VNi5As (P4/mmm)

VNi5As was modelled from TiNi5As (P4/mmm) by replacing Ti by V.

Method
VASP relaxed the cell in r2SCAN, with PBE PAW potentials (V_sv, Ni, As), a 500 eV cutoff, Gaussian smearing of 0.1 eV. That geometry also served for PBEsol+SOC (VASP). A copy was also relaxed with PBEsol (VASP).

Computing times, on virtual CPUs of a shared Intel Xeon server
Method | k-points | One run
r2SCAN (VASP) | 10×10×6 | not given
PBEsol (VASP) | 10×10×6 | not given
PBEsol+SOC (VASP) | 10×10×6 | not given
PBEsol+DMFT (w2dynamics) | 14×14×8 | 16 min on 8 CPUs
One run is the wall time to compute the 7-atom cell from scratch, at fixed geometry with those k-points, plus any analysis of its bands, orbitals and charges, which differs between methods. DMFT's k-points and times are for primitive cells, which can have fewer atoms, and one run covers its bands and all the iterations of its loop.

r2SCAN tends to overstate a metal's moments. The density of states is a broadened average over interpolated bands, and can be 20% or more from the value at the Fermi level itself. Bulk VNi5As was computed with parallel spins. At its relaxed geometry under PBEsol, the lower of two antiparallel starts ends within 15 meV per magnetic atom, so the true order is left open. That test may not hold for r2SCAN, which finds much larger moments.

Structure
The crystal is tetragonal (P4/mmm). Its primitive cell in POSCAR format:
VNi5As
1.0
3.5644 0 0
0 3.5644 0
0 0 6.6085
V Ni As
1 5 1
Direct
0 0 0
0.5 0.5 0
0 0.5 0.2667
0 0.5 0.7333
0.5 0 0.2667
0.5 0 0.7333
0.5 0.5 0.5

Properties
Property | r2SCAN | PBEsol | PBEsol+SOC
Formation energy (eV/atom) | −0.179 | −0.198 | n/a
Spin moment per atom (μB) | 0.19 | 0.13 | 0.13
Volume per atom (Å³) | 11.99 | 11.84 | n/a
Density of states at E_F (states/eV per atom) | 0.78 | 0.98 | 0.98

It has no band gap in r2SCAN, and the states at the Fermi level are mainly Ni d and V d. VdW-DF2 in the program VASP disagrees on the volume per atom, giving 13.44 Å³. The hybrid HSE06 in the program VASP has no result, as it failed a test of convergence. Dynamical mean-field theory (PBEsol+DMFT in w2dynamics; U = 8.5 eV and J = 0.93 eV on Ni d; U = 4.9 eV and J = 0.64 eV on V d; a static U of 2 eV on As p) describes the paramagnet at 600 K. Such results depend on U and J, and some true Mott insulators stay metals. The paramagnet is a Fermi liquid. It has a mass enhancement of 1.6 and unscreened d moments of up to 0.8 μB.

Stability
At 0 K, the machine-learned potential SevenNet-0 finds no imaginary vibration in a supercell of 56 atoms.